Relaxed structures from a DFT study of C on O's site in SnO2 (P42/mnm)

They can include metastable forms and reference structures, such as a clean host or a free molecule. Learned potentials proposed many of the starting structures, and made any amorphous part.

A periodic cell (CO47Sn24, charge +1, atomic moments summing to 0.8 μB), relaxed in r2SCAN:
72
Lattice="9.5187 0 0 0 9.5187 0 0 0 9.6027" pbc="T T T"
Sn 9.483 0.047 0.04
O 6.223 1.431 0.011
Sn 4.809 4.781 0.018
O 1.451 6.19 0.033
O 6.287 6.205 0.025
O 3.352 8.033 0.021
O 8.136 8.018 0.018
Sn 4.843 9.447 0.018
O 3.447 3.269 0.078
C 1.185 2.054 0.36
O 0.737 3.228 0.973
Sn 7.131 2.385 1.596
O 5.7 3.841 1.648
O 8.696 5.593 1.603
O 3.867 5.694 1.621
Sn 2.406 7.144 1.608
Sn 7.223 7.112 1.624
O 5.774 8.533 1.63
O 0.997 8.665 1.609
O 4.001 0.773 1.669
O 8.52 0.873 1.661
Sn 2.703 2.219 1.75
Sn 0.044 0.026 3.235
O 6.236 1.463 3.225
O 8.136 3.28 3.186
Sn 4.802 4.803 3.228
O 1.476 6.154 3.178
O 6.285 6.219 3.227
O 3.342 8.027 3.229
O 8.152 8.023 3.224
O 1.499 1.48 3.298
O 3.312 3.359 3.259
Sn 9.48 4.79 3.275
Sn 4.88 9.42 3.268
O 3.862 0.911 4.798
O 8.607 0.914 4.83
Sn 7.158 2.373 4.816
O 0.955 3.86 4.79
O 5.719 3.851 4.811
O 3.847 5.684 4.824
O 8.588 5.691 4.823
Sn 2.401 7.139 4.824
Sn 7.178 7.165 4.84
O 0.962 8.602 4.824
Sn 2.409 2.382 4.876
O 5.731 8.593 4.886
Sn 0.037 0.013 6.436
Sn 4.717 0.039 6.447
O 6.186 1.471 6.41
O 8.088 3.294 6.403
Sn 0.007 4.777 6.379
Sn 4.784 4.774 6.42
O 6.229 6.236 6.413
O 1.437 6.269 6.408
O 3.32 8.066 6.43
O 8.126 8.062 6.431
O 1.464 1.486 6.455
O 3.342 3.293 6.451
O 0.984 3.968 7.923
O 8.569 5.712 7.944
O 8.561 0.915 8.014
Sn 7.106 2.378 7.995
O 5.695 3.859 8.001
O 3.846 5.69 8.026
Sn 2.386 7.139 8.027
Sn 7.147 7.164 8.006
O 5.714 8.606 7.996
O 3.789 0.9 8.099
Sn 2.369 2.446 8.073
O 1.004 8.694 8.084
Sn 9.454 4.788 9.487
O 7.943 3.369 9.563

A periodic cell (CO47Sn24, charge +2), relaxed in r2SCAN:
72
Lattice="9.5187 0 0 0 9.5187 0 0 0 9.6027" pbc="T T T"
O 6.341 1.413 0.027
O 6.298 6.147 0.016
O 7.988 8.004 0.028
Sn 9.491 4.84 0.088
Sn 9.306 9.445 0.055
Sn 4.918 9.463 0.076
O 4.011 0.901 1.63
O 8.652 1.009 1.63
Sn 7.142 2.424 1.637
O 5.56 3.759 1.57
O 0.876 3.898 1.619
O 3.821 5.67 1.571
Sn 2.392 7.175 1.615
O 0.895 8.605 1.581
Sn 2.378 2.34 1.685
O 8.599 5.752 1.656
Sn 7.101 7.075 1.667
O 5.689 8.487 1.67
O 6.263 1.45 3.23
O 8.013 3.381 3.233
Sn 4.697 4.726 3.229
Sn 0.026 4.779 3.223
O 1.5 6.223 3.214
O 3.297 8.108 3.225
O 8.029 8.098 3.202
Sn -0.001 9.505 3.221
Sn 4.784 0.022 3.256
O 1.464 1.386 3.313
O 3.241 3.312 3.35
O 6.196 6.138 3.252
O 8.592 0.951 4.804
Sn 7.139 2.398 4.828
O 8.619 5.751 4.771
Sn 2.39 7.169 4.817
Sn 7.141 7.162 4.787
O 0.87 8.541 4.815
O 5.671 8.574 4.836
O 3.887 1.007 4.908
Sn 2.305 2.318 4.897
O 0.903 3.818 4.853
O 5.597 3.768 4.864
O 3.847 5.707 4.856
Sn 9.472 4.838 6.344
O 6.268 1.44 6.443
O 8.087 3.339 6.437
Sn 4.847 4.84 6.412
O 1.485 6.203 6.426
O 6.334 6.172 6.392
O 8.055 8.039 6.428
O 3.271 8.149 6.427
Sn 4.817 9.512 6.44
Sn 9.444 9.494 6.362
O 1.48 1.353 6.499
O 3.042 3.603 6.714
C 2.446 3.756 7.859
O 1.146 3.888 7.909
O 8.591 0.919 8.002
Sn 7.151 2.404 8.02
O 5.669 3.83 8.009
O 8.669 5.664 8.023
O 4.009 5.874 7.993
Sn 2.417 7.139 8.004
Sn 7.149 7.092 8.009
O 5.71 8.535 8.028
O 0.942 8.605 7.995
O 3.971 0.94 8.085
Sn 2.034 1.06 8.493
O 3.056 3.678 8.974
O 8.099 3.339 9.601
Sn 4.805 4.816 9.59
O 1.494 6.216 9.591
O 3.243 8.194 9.598

A periodic cell (CO47Sn24, charge +3, atomic moments summing to 0.9 μB), relaxed in r2SCAN:
72
Lattice="9.5187 0 0 0 9.5187 0 0 0 9.6027" pbc="T T T"
O 6.348 1.406 0.026
O 8.099 3.345 0.003
O 6.298 6.145 0.022
O 7.984 7.99 0.031
Sn 9.497 4.834 0.079
Sn 9.279 9.436 0.073
Sn 4.92 9.465 0.054
O 3.947 0.95 1.597
O 8.659 1.021 1.637
Sn 7.141 2.43 1.633
O 5.547 3.752 1.571
O 0.915 3.852 1.601
O 3.822 5.672 1.571
Sn 2.392 7.175 1.61
O 0.904 8.623 1.576
Sn 2.354 2.33 1.726
O 8.618 5.733 1.655
Sn 7.094 7.071 1.665
O 5.673 8.518 1.667
Sn 4.767 0.036 3.243
O 6.246 1.457 3.219
O 8.025 3.376 3.23
Sn 4.699 4.733 3.225
Sn 0.036 4.77 3.219
O 6.2 6.14 3.248
O 1.501 6.216 3.206
O 3.282 8.125 3.218
O 8.025 8.088 3.193
Sn 9.506 9.494 3.222
O 1.465 1.384 3.307
O 3.232 3.307 3.322
O 8.594 0.958 4.795
Sn 7.132 2.4 4.824
O 8.629 5.746 4.766
Sn 2.386 7.169 4.816
Sn 7.146 7.163 4.789
O 0.869 8.549 4.817
O 5.669 8.578 4.817
O 3.884 1.019 4.902
Sn 2.31 2.32 4.906
O 0.921 3.817 4.854
O 5.579 3.76 4.86
O 3.832 5.694 4.853
Sn 9.474 4.839 6.346
O 6.288 1.426 6.442
O 8.092 3.338 6.431
Sn 4.845 4.841 6.412
O 1.478 6.214 6.434
O 6.331 6.173 6.386
O 8.061 8.042 6.436
O 3.266 8.15 6.424
Sn 4.829 9.5 6.427
Sn 9.433 9.504 6.361
O 1.474 1.359 6.495
O 3.047 3.595 6.759
C 2.451 3.741 7.902
O 1.154 3.888 7.942
O 8.634 0.947 8.025
Sn 7.153 2.411 8.019
O 5.669 3.831 8.007
O 8.669 5.663 8.021
O 3.996 5.856 7.998
Sn 2.424 7.14 8.005
Sn 7.145 7.084 8.008
O 5.711 8.525 8.02
O 0.97 8.663 8.029
O 3.984 0.935 8.066
Sn 2.051 1.049 8.462
O 3.059 3.629 9.03
Sn 4.809 4.817 9.591
O 1.491 6.218 9.589
O 3.243 8.204 9.595

A periodic cell (CO47Sn24, charge +5, atomic moments summing to 0.7 μB), relaxed in r2SCAN:
72
Lattice="9.5187 0 0 0 9.5187 0 0 0 9.6027" pbc="T T T"
O 6.416 1.382 0.029
O 8.069 3.382 0.018
Sn 4.811 4.795 0.016
O 6.3 6.121 0.043
O 1.507 6.208 0.005
O 7.926 7.986 0.026
Sn 4.982 9.481 0.018
Sn 9.493 4.829 0.072
Sn 9.177 9.451 0.084
O 3.836 1.05 1.482
O 0.903 8.686 1.521
O 8.686 1.075 1.641
Sn 7.136 2.46 1.641
O 5.482 3.721 1.6
O 0.96 3.771 1.56
O 3.818 5.717 1.568
Sn 2.368 7.211 1.601
O 8.662 5.728 1.659
Sn 7.091 7.073 1.672
O 5.604 8.536 1.659
Sn 2.428 2.44 1.775
Sn 0.007 0.004 3.211
Sn 4.73 0.073 3.223
O 6.22 1.466 3.2
O 8.022 3.403 3.226
Sn 0.053 4.768 3.229
Sn 4.702 4.794 3.249
O 6.224 6.14 3.244
O 1.51 6.221 3.195
O 8.029 8.111 3.172
O 3.236 8.184 3.2
O 1.519 1.404 3.258
O 3.24 3.368 3.346
O 8.619 1.01 4.765
Sn 7.122 2.422 4.812
O 8.656 5.754 4.774
Sn 2.369 7.198 4.817
Sn 7.166 7.16 4.782
O 0.853 8.576 4.824
O 5.647 8.551 4.768
O 3.903 1.037 4.903
Sn 2.321 2.313 4.919
O 0.939 3.798 4.861
O 5.545 3.754 4.867
O 3.832 5.737 4.886
Sn 9.365 0.019 6.347
Sn 9.484 4.82 6.348
O 6.369 1.388 6.438
O 8.086 3.351 6.427
Sn 4.827 4.818 6.431
O 1.485 6.198 6.421
O 6.321 6.152 6.373
O 8.023 8.062 6.447
Sn 4.905 9.478 6.39
O 1.483 1.317 6.499
O 3.203 8.238 6.487
O 3.041 3.507 6.872
O 4.121 1.016 8.024
Sn 7.165 2.437 8.018
C 2.425 3.612 8.009
O 1.146 3.849 8.023
O 5.651 3.815 8.026
O 8.704 5.678 8.016
O 3.951 5.785 8.038
Sn 7.131 7.025 8.001
Sn 2.402 7.065 7.995
O 5.696 8.474 8.005
O 8.723 1.032 8.059
O 0.897 8.643 8.062
Sn 2.219 0.704 8.284
O 3.027 3.404 9.154
O 3.167 8.352 9.493

A periodic cell (CO95Sn48), relaxed in r2SCAN:
144
Lattice="-9.5187 -9.5187 0 9.5187 -9.5187 0 0 -9.5187 9.6027" pbc="T T T"
O -1.427 -15.753 0
O 3.348 -15.686 0
Sn -4.757 -14.275 0
Sn -0.007 -14.251 0
O -3.304 -12.822 0
O 1.457 -12.813 0
O -1.454 -10.971 0
O 3.308 -10.971 0
O -6.239 -10.939 -0.001
Sn -4.732 -9.525 0
Sn 0.001 -9.517 0
Sn 4.761 -9.518 0
O -3.293 -8.061 0
O 1.457 -8.061 0
O 6.21 -8.06 0
O -1.453 -6.209 0
O 3.308 -6.21 0
Sn 0 -4.757 0
Sn -4.745 -4.744 0
O -3.303 -3.302 0
O 1.459 -3.308 0
O -1.488 -1.486 0
Sn -0.074 -0.073 0
O -0.972 -18.141 1.623
Sn -2.384 -16.659 1.603
Sn 2.414 -16.623 1.633
O -3.829 -15.197 1.598
O 0.921 -15.184 1.594
O -5.679 -13.345 1.597
O -0.931 -13.348 1.603
O 3.847 -13.337 1.611
Sn -7.141 -11.901 1.603
Sn -2.379 -11.898 1.599
Sn 2.385 -11.894 1.602
Sn 7.127 -11.909 1.617
O -8.625 -10.49 1.624
O -3.83 -10.451 1.603
O 0.927 -10.443 1.598
O 5.684 -10.444 1.602
O -5.662 -8.595 1.594
O -0.924 -8.591 1.598
O 3.837 -8.592 1.599
Sn -2.376 -7.133 1.602
Sn 2.382 -7.135 1.596
O -3.82 -5.671 1.611
O 0.926 -5.681 1.599
O -0.926 -3.834 1.602
O -1.457 -20.493 3.206
Sn 0.006 -19.03 3.207
O -3.316 -17.572 3.206
O 1.461 -17.576 3.238
O -6.211 -15.729 3.195
O -1.454 -15.733 3.2
O 3.314 -15.723 3.221
Sn -4.756 -14.274 3.2
Sn -0.004 -14.274 3.203
Sn 4.768 -14.269 3.207
O -8.053 -12.834 3.206
O -3.302 -12.82 3.201
O 1.456 -12.824 3.198
O 6.216 -12.821 3.215
O -6.215 -10.971 3.2
O -1.453 -10.971 3.194
O 3.305 -10.968 3.203
Sn -4.757 -9.522 3.203
Sn 0.001 -9.517 3.196
Sn 4.76 -9.515 3.202
O -3.305 -8.062 3.198
O 1.455 -8.063 3.187
O -1.45 -6.213 3.203
Sn 0.003 -4.758 3.202
O -0.924 -22.87 4.802
Sn -2.372 -21.41 4.808
Sn 2.38 -21.416 4.803
O -3.833 -19.961 4.802
O 0.922 -19.965 4.809
O -5.68 -18.11 4.801
O -0.928 -18.114 4.808
O 3.837 -18.11 4.802
Sn -2.38 -16.657 4.802
Sn 2.376 -16.66 4.818
O -8.592 -15.199 4.801
O -3.831 -15.198 4.798
O 0.926 -15.199 4.801
O 5.687 -15.199 4.804
O -0.924 -13.351 4.801
O -5.681 -13.348 4.798
O 3.838 -13.348 4.805
Sn -2.373 -11.89 4.795
Sn 2.38 -11.897 4.8
O -3.833 -10.442 4.801
O 0.922 -10.447 4.794
O -0.928 -8.595 4.794
Sn -2.38 -7.138 4.8
Sn 2.377 -7.142 4.785
Sn -0.004 -23.794 6.399
O 1.456 -22.343 6.405
O -1.453 -20.489 6.408
O 3.304 -20.486 6.399
Sn -4.756 -19.041 6.399
Sn 0.001 -19.036 6.407
Sn 4.76 -19.034 6.401
O -3.305 -17.581 6.404
O 1.455 -17.582 6.416
O 6.202 -17.571 6.397
O -6.205 -15.722 6.381
O -1.45 -15.732 6.399
O 3.307 -15.729 6.408
O 8.064 -15.732 6.402
Sn -4.751 -14.269 6.396
Sn 0.003 -14.276 6.401
Sn 4.762 -14.273 6.403
O -3.303 -12.82 6.388
O 1.466 -12.835 6.396
O 6.217 -12.82 6.402
O -1.457 -10.974 6.396
O 3.303 -10.97 6.402
Sn 0.007 -9.511 6.396
O 1.462 -8.059 6.365
O 0.919 -24.704 8.009
O -0.931 -22.867 8
O 3.847 -22.856 7.991
Sn -2.379 -21.416 8.004
Sn 2.385 -21.413 8.001
O -3.83 -19.97 8
O 0.927 -19.961 8.004
O 5.684 -19.963 8
O -5.662 -18.113 8.009
O -0.925 -18.11 8.004
O 3.836 -18.11 8.004
O 8.547 -18.141 7.98
Sn -2.376 -16.651 8
Sn 2.382 -16.654 8.007
Sn 7.135 -16.658 8
Sn -7.104 -16.622 7.969
O -3.82 -15.191 7.992
O 0.926 -15.2 8.004
O 5.69 -15.197 8.005
O -0.926 -13.352 8
O 3.84 -13.345 8.005
Sn -2.391 -11.909 7.986
Sn 2.378 -11.901 8
O 0.892 -10.492 7.979
C -8.09 -17.613 9.601

A periodic cell (CO95Sn48, charge +2), relaxed in r2SCAN:
144
Lattice="-9.5187 -9.5187 0 9.5187 -9.5187 0 0 -9.5187 9.6027" pbc="T T T"
Sn -4.756 -14.287 0.013
O -1.441 -11.005 0
O 7.993 -11.014 0.017
O 3.303 -10.943 0.023
Sn 9.318 -9.586 0.047
Sn -0.013 -9.51 0.001
Sn 4.769 -9.494 0.018
O 1.452 -8.063 0.019
O 6.261 -8.058 0.024
O -1.485 -6.177 0.009
O 3.304 -6.203 0.02
Sn -0.01 -4.746 0
O -3.277 -3.297 0.014
O 1.449 -3.28 0.009
Sn -0.018 -14.211 0.078
Sn -4.621 -9.595 0.052
O -3.951 -5.747 1.542
O -0.894 -18.049 1.632
Sn -2.373 -16.615 1.622
O -3.85 -15.203 1.622
O 0.894 -15.156 1.617
O 3.798 -13.393 1.561
O -5.684 -13.333 1.6
Sn -7.136 -11.871 1.603
Sn -2.376 -11.937 1.614
Sn 2.38 -11.889 1.603
Sn 7.102 -11.912 1.642
O -3.797 -10.523 1.648
O 0.915 -10.458 1.583
O -8.613 -10.41 1.596
O 5.675 -10.431 1.618
O -5.555 -8.656 1.616
O -0.935 -8.588 1.593
O 3.843 -8.558 1.616
Sn -2.392 -7.132 1.602
Sn 2.374 -7.127 1.612
O 0.925 -5.675 1.591
O -0.927 -3.808 1.595
Sn 2.394 -16.7 1.661
O -0.935 -13.337 1.652
O -1.478 -20.47 3.202
Sn 0.002 -19.03 3.239
O -3.305 -17.573 3.211
O -1.482 -15.705 3.236
Sn -4.795 -14.282 3.219
Sn 0.017 -14.279 3.244
Sn 4.725 -14.297 3.199
O -3.308 -12.863 3.23
O -8.06 -12.816 3.2
O 1.477 -12.82 3.204
O 6.183 -12.84 3.209
O -6.216 -10.972 3.211
O -1.453 -10.978 3.198
O 3.306 -10.947 3.206
Sn -4.727 -9.534 3.239
Sn -0.011 -9.534 3.17
Sn 4.741 -9.48 3.213
O -3.279 -8.061 3.209
O 1.441 -8.082 3.197
O -1.471 -6.175 3.184
Sn 0.009 -4.75 3.167
O 1.459 -17.608 3.278
O -6.268 -15.73 3.27
O 3.285 -15.729 3.261
O 8.583 -13.321 4.742
Sn 2.375 -21.4 4.805
O 0.9 -19.98 4.824
O -0.949 -18.113 4.823
O 3.859 -18.103 4.822
Sn -2.399 -16.657 4.821
Sn 7.146 -16.634 4.795
O 0.921 -15.213 4.835
O 5.69 -15.196 4.797
O -5.699 -13.356 4.834
O -0.905 -13.337 4.817
O 3.849 -13.332 4.813
Sn -2.359 -11.895 4.78
Sn 2.387 -11.887 4.803
Sn 7.116 -11.882 4.801
O -3.816 -10.451 4.83
O 0.913 -10.448 4.78
O 5.663 -10.434 4.799
O -0.914 -8.563 4.766
Sn 2.281 -7.199 4.828
O 0.903 -5.695 4.811
O -5.678 -18.037 4.874
Sn 2.383 -16.667 4.854
O -3.935 -15.261 4.852
Sn -0.054 -23.716 6.323
Sn -0.073 -9.542 6.335
O 1.471 -22.349 6.419
O -1.443 -20.519 6.407
O 3.294 -20.448 6.388
Sn -4.724 -19.061 6.417
Sn -0.011 -19.028 6.413
Sn 4.771 -19.012 6.417
O -3.305 -17.591 6.43
O 1.453 -17.588 6.44
O 6.24 -17.567 6.399
O -1.486 -15.706 6.409
O 3.309 -15.726 6.439
O 8.112 -15.725 6.414
Sn -0.002 -14.277 6.415
Sn 4.769 -14.287 6.399
Sn -4.687 -14.185 6.408
O 6.25 -12.851 6.405
O -3.244 -12.813 6.381
O 1.461 -12.824 6.398
O -1.464 -10.984 6.407
O 3.285 -10.936 6.426
O 1.471 -8.142 6.468
O -6.487 -15.443 6.671
C -7.079 -15.288 7.82
O 1.137 -24.692 7.874
O -0.868 -22.925 8.012
O 3.967 -22.681 7.973
Sn -2.35 -21.448 8.007
Sn 2.398 -21.339 7.999
O -3.811 -20.01 8.006
O 0.908 -19.956 8.008
O 5.694 -19.948 8.015
O -0.931 -18.106 8.007
O 3.853 -18.095 8.025
O 8.565 -18.133 7.98
Sn 2.375 -16.655 8.03
Sn -2.37 -16.644 8.01
Sn 7.134 -16.642 8.001
O -3.855 -15.19 7.994
O 0.92 -15.19 8.018
O 5.695 -15.199 8.012
O -0.92 -13.324 8.007
O 3.869 -13.35 8.011
Sn 2.397 -11.966 7.996
Sn -2.401 -11.903 7.994
O 0.967 -10.421 7.965
O -5.592 -18.118 8.06
Sn -7.52 -17.966 8.477
O -6.47 -15.364 8.931
O -1.381 -25.259 9.583
Sn 4.8 -23.715 9.569
O -3.274 -22.382 9.597
O 1.488 -22.358 9.568
O -6.277 -20.394 9.571
O -3.264 -17.598 9.595

A periodic cell (CO95Sn48, charge +4), relaxed in r2SCAN:
144
Lattice="-9.5187 -9.5187 0 9.5187 -9.5187 0 0 -9.5187 9.6027" pbc="T T T"
O -3.271 -12.862 0.003
O 7.965 -11.052 0.01
O -1.455 -11.009 0.007
O 3.3 -10.954 0.012
Sn 4.768 -9.505 0.005
O 1.454 -8.069 0.012
O 6.297 -8.093 0.011
O 3.298 -6.203 0.012
Sn 4.758 -4.771 0.009
O -3.287 -3.317 0.008
Sn -0.023 -14.214 0.054
Sn 9.242 -9.619 0.08
O 0.945 -15.271 1.546
O -5.683 -8.537 1.507
O -3.96 -5.762 1.545
O -0.878 -18.029 1.634
Sn -2.392 -16.615 1.616
O -3.858 -15.205 1.617
O -0.904 -13.366 1.649
O 3.793 -13.405 1.56
O -5.681 -13.322 1.594
Sn -7.14 -11.872 1.591
Sn -2.388 -11.929 1.61
Sn 2.382 -11.888 1.596
Sn 7.078 -11.947 1.643
O -3.855 -10.47 1.638
O 0.907 -10.469 1.581
O 5.669 -10.451 1.608
O -8.609 -10.378 1.565
O -0.936 -8.592 1.591
O 3.853 -8.561 1.602
Sn -2.381 -7.128 1.592
Sn 2.375 -7.135 1.604
O 0.926 -5.678 1.584
O -0.924 -3.816 1.593
Sn 2.33 -16.722 1.684
O -1.486 -20.491 3.186
Sn -0.023 -19.06 3.244
O -3.297 -17.581 3.204
O 1.447 -17.625 3.246
O -1.462 -15.712 3.218
O 3.256 -15.746 3.196
Sn -4.801 -14.283 3.213
Sn 0.016 -14.286 3.242
Sn 4.717 -14.302 3.194
O -3.312 -12.853 3.213
O 1.481 -12.852 3.188
O 6.182 -12.867 3.216
O -8.06 -12.803 3.19
O -1.467 -10.976 3.181
O 3.291 -10.953 3.207
O -6.245 -10.92 3.184
Sn -4.765 -9.495 3.216
Sn -0.011 -9.538 3.162
Sn 4.743 -9.491 3.197
O 1.444 -8.093 3.195
O -3.318 -8.05 3.182
O -1.473 -6.187 3.187
Sn 0.018 -4.76 3.164
O -6.265 -15.736 3.257
O 8.597 -13.339 4.739
Sn 2.376 -21.399 4.798
O 0.9 -19.981 4.818
O -0.939 -18.113 4.814
O 3.851 -18.083 4.807
Sn -2.396 -16.659 4.812
Sn 7.134 -16.641 4.787
O -3.94 -15.264 4.845
O -8.585 -15.223 4.817
O 0.926 -15.21 4.821
O 5.66 -15.224 4.788
O -5.713 -13.368 4.83
O 3.826 -13.355 4.808
O -0.906 -13.328 4.809
Sn -2.368 -11.882 4.772
Sn 2.375 -11.894 4.799
Sn 7.123 -11.904 4.797
O 0.896 -10.453 4.786
O 5.663 -10.457 4.774
O -3.831 -10.434 4.801
O -0.925 -8.568 4.759
Sn 2.296 -7.213 4.81
O -5.673 -18.046 4.865
Sn 2.375 -16.662 4.853
Sn -0.035 -23.734 6.318
Sn -0.091 -9.532 6.329
O 1.477 -22.362 6.418
O -1.444 -20.53 6.397
O 3.295 -20.457 6.381
Sn -4.699 -19.08 6.386
Sn -0.016 -19.034 6.413
Sn 4.772 -19.019 6.407
O -3.291 -17.601 6.418
O 1.453 -17.593 6.426
O 6.269 -17.59 6.406
O -1.487 -15.703 6.396
O 3.301 -15.726 6.427
O 8.128 -15.744 6.411
Sn -0.011 -14.27 6.412
Sn 4.767 -14.294 6.396
Sn -4.696 -14.195 6.405
O 6.256 -12.871 6.397
O -3.263 -12.81 6.362
O 1.433 -12.789 6.412
O -1.467 -10.974 6.423
O 3.266 -10.924 6.424
O 1.468 -8.148 6.468
O -6.473 -15.478 6.793
C -7.064 -15.335 7.935
O 1.159 -24.711 7.963
O -0.865 -22.938 7.995
O 3.923 -22.738 7.986
Sn -2.344 -21.461 7.999
Sn 2.392 -21.345 7.995
O -3.806 -20.033 7.981
O 0.898 -19.97 8.006
O 5.686 -19.964 8.003
O -5.56 -18.123 8.017
O -0.931 -18.11 8.005
O 3.862 -18.093 8.011
O 8.661 -18.082 8.033
Sn 2.372 -16.66 8.023
Sn -2.366 -16.646 7.998
Sn 7.138 -16.631 8.003
O -3.857 -15.197 7.988
O 0.921 -15.186 8.006
O 5.694 -15.203 8.01
O -0.927 -13.325 8.003
O 3.878 -13.348 8.006
Sn 2.415 -11.969 7.996
Sn -2.426 -11.93 7.984
O 1 -10.318 8.052
Sn -7.478 -18.002 8.414
O -6.463 -15.49 9.072
O -1.385 -25.252 9.59
O 1.49 -22.379 9.574
O -6.273 -20.368 9.564
Sn -4.61 -19.108 9.601
Sn -0.014 -19.032 9.6
O -3.268 -17.598 9.592
O -1.491 -15.695 9.602
Sn -0.01 -14.268 9.596
Sn -4.715 -14.213 9.572
O 1.441 -12.778 9.596

A periodic cell (CO95Sn48, charge -1, atomic moments summing to 0.5 μB), relaxed in r2SCAN:
144
Lattice="-9.5187 -9.5187 0 9.5187 -9.5187 0 0 -9.5187 9.6027" pbc="T T T"
O -1.439 -15.753 0
Sn 0.006 -14.274 0
O -3.309 -12.826 0
O 1.451 -12.802 0
O 6.222 -12.813 0
O -6.234 -10.958 0
O -1.454 -10.971 0
O 3.305 -10.965 0
Sn -4.757 -9.511 0
Sn -0.002 -9.518 0
Sn 4.76 -9.517 0
Sn 9.494 -9.541 0.001
O -3.286 -8.066 0
O 1.454 -8.063 0
O 6.196 -8.051 0
O -6.156 -6.157 0
O -1.448 -6.212 0
O 3.304 -6.213 0
Sn 0 -4.757 0
Sn 4.758 -4.758 0
Sn -4.745 -4.743 0
O 1.465 -3.321 0
O -1.466 -1.465 0
O -1.017 -18.176 1.647
Sn -2.381 -16.667 1.605
Sn 2.376 -16.66 1.596
O -3.833 -15.202 1.599
O 0.936 -15.135 1.62
O -5.685 -13.351 1.6
O -0.939 -13.346 1.596
O 3.852 -13.325 1.611
Sn -7.15 -11.899 1.605
Sn -2.382 -11.899 1.598
Sn 2.383 -11.895 1.602
Sn 7.142 -11.893 1.611
O -8.658 -10.532 1.647
O -3.828 -10.456 1.596
O 0.926 -10.44 1.599
O 5.681 -10.441 1.603
O -5.62 -8.581 1.62
O -0.924 -8.591 1.599
O 3.832 -8.592 1.599
Sn -2.379 -7.134 1.602
Sn 2.378 -7.139 1.6
O -3.808 -5.664 1.611
O 0.925 -5.685 1.599
O -0.924 -3.836 1.604
O -1.465 -20.501 3.221
Sn -0.002 -19.038 3.208
O -3.329 -17.563 3.213
O 1.447 -17.588 3.248
O -6.215 -15.732 3.199
O -1.458 -15.728 3.201
O 3.3 -15.736 3.199
Sn -4.761 -14.278 3.202
Sn -0.005 -14.264 3.202
Sn 4.755 -14.28 3.199
O -8.046 -12.846 3.213
O -3.309 -12.825 3.2
O 1.452 -12.807 3.205
O 6.211 -12.825 3.204
O -6.21 -10.976 3.201
O -1.458 -10.975 3.198
O 3.304 -10.964 3.202
Sn -4.747 -9.522 3.202
Sn -0.002 -9.519 3.199
Sn 4.757 -9.512 3.204
O -3.29 -8.065 3.205
O 1.453 -8.064 3.191
O -1.446 -6.213 3.202
Sn 0.004 -4.759 3.204
Sn 2.382 -21.411 4.801
O 0.918 -19.97 4.812
O -5.682 -18.112 4.802
O -0.935 -18.118 4.813
O 3.837 -18.112 4.8
Sn -2.376 -16.654 4.802
Sn 2.375 -16.661 4.804
O -8.594 -15.197 4.802
O -3.835 -15.2 4.802
O 0.924 -15.198 4.8
O 5.684 -15.2 4.801
O -5.683 -13.352 4.802
O -0.929 -13.353 4.802
O 3.835 -13.352 4.801
O 8.589 -13.353 4.8
Sn -2.386 -11.903 4.797
Sn 2.382 -11.893 4.801
Sn 7.133 -11.903 4.805
O 0.919 -10.451 4.79
O -3.836 -10.446 4.803
O 5.683 -10.446 4.8
O -0.934 -8.599 4.79
Sn -2.376 -7.135 4.801
Sn 2.375 -7.142 4.798
Sn -0.005 -23.782 6.401
O 1.452 -22.325 6.397
O -1.458 -20.494 6.404
O 3.304 -20.482 6.4
Sn -4.747 -19.041 6.4
Sn -0.002 -19.038 6.404
Sn 4.758 -19.031 6.399
O -3.291 -17.583 6.398
O 1.453 -17.583 6.412
O 6.19 -17.563 6.389
O -6.218 -15.736 6.403
O -1.447 -15.732 6.4
O 3.303 -15.733 6.403
O 8.061 -15.728 6.402
Sn -4.763 -14.28 6.404
Sn 0.004 -14.278 6.399
Sn 4.757 -14.279 6.401
O -3.308 -12.825 6.398
O 1.472 -12.845 6.39
O 6.21 -12.826 6.403
O -1.464 -10.983 6.382
O 3.309 -10.976 6.401
Sn -0.002 -9.519 6.395
O 1.446 -8.068 6.354
O 0.938 -24.652 7.982
O -0.939 -22.864 8.007
O 3.852 -22.844 7.992
Sn -2.383 -21.418 8.005
Sn 2.383 -21.414 8
O -3.828 -19.974 8.006
O 0.926 -19.959 8.004
O 5.681 -19.959 7.999
O 8.502 -18.176 7.956
O -5.621 -18.102 7.983
O -0.924 -18.109 8.004
O 3.832 -18.11 8.003
Sn -7.143 -16.659 8.006
Sn -2.378 -16.652 8.001
Sn 2.378 -16.657 8.003
Sn 7.137 -16.667 7.997
O -3.808 -15.183 7.992
O 0.925 -15.204 8.003
O 5.685 -15.202 8.003
O -0.924 -13.355 7.999
O 3.833 -13.351 8.003
Sn -2.377 -11.893 7.992
Sn 2.369 -11.898 7.997
O 0.863 -10.53 7.956
C 1.429 -27.121 9.602
